Hg3STe2 (P1)

This crystal was built from Hg3STe2 (C2; itself made from HgTe by substitution) by rearranging the S and Te atoms into a pattern of space group P1.

Structure relaxed by HSE06 in the program VASP. Relaxed separately: r2SCAN (VASP) and the machine-learned potential MACE-MPA-0.

Computing times, on virtual CPUs of a shared Intel Xeon server
Method | k-points | One run
HSE06 (VASP) | 3×2×3 | 11 min on 16 CPUs
r2SCAN (VASP) | 5×3×5 | 5.3 min on 6 CPUs
r2SCAN+D4 (VASP) | 5×3×5 | 8.9 min on 4 CPUs
MS0 (VASP) | 5×3×5 | 4.2 min on 4 CPUs
r2SCANh (VASP) | 3×2×3 | 6.4 min on 16 CPUs
MACE-MPA-0 | n/a | under 1 s on 1 CPU
One run is the wall time to compute the 12-atom cell from scratch, at fixed geometry with those k-points, plus any analysis of its bands, orbitals and charges, which differs between methods. Semilocal runs correct the energies, forces and stresses of HSE06 (VASP) for a coarse k-mesh, and a single run's time leaves them out.

Spin-orbit coupling is left out of the properties listed below, though the crystal holds Hg and Te. The formation energy's elemental references include the S8 molecule. The HSE06 k-mesh is coarse, which can put its gap about 0.1 eV off.

The crystal is triclinic (P1). Its primitive cell in extended XYZ format, in Å:
12
Lattice="0.0694 4.7078 0.0188 -8.1901 0.101 0.1158 4.1742 -2.361 10.0742" pbc="T T T"
S -4.16 -0.038 5.112
S 2.024 -0.971 8.483
Te 0.237 2.372 5.173
Te -2.065 1.404 8.359
Te -5.953 1.407 1.741
Te -1.952 3.646 1.798
Hg -5.071 3.169 3.541
Hg -1.014 0.82 3.392
Hg 0.2 -1.068 10.033
Hg 4.207 1.14 10.085
Hg 1.277 0.593 6.846
Hg -3.09 3.213 6.719

Band gap (eV): HSE06 gives 1.85, r2SCAN gives 1.18
Formation energy (eV/atom): HSE06 gives −0.190, r2SCAN gives −0.162, MACE-MPA-0 gives −0.123
Volume per atom (Å³): HSE06 gives 32.60, r2SCAN gives 30.90, MACE-MPA-0 gives 31.70
Bulk modulus (GPa): MACE-MPA-0 gives 14

PBEsol in the program VASP disagrees on the band gap, giving 0.49 eV. Local-orbital PBEsol+D3(BJ) in the program SIESTA has no result, as its relaxation didn't settle in 14 steps.

At 0 K, MACE-MPA-0 finds no imaginary vibration in a supercell of 48 atoms. In HSE06 another ordering, of space group C2, lies 4 meV/atom lower.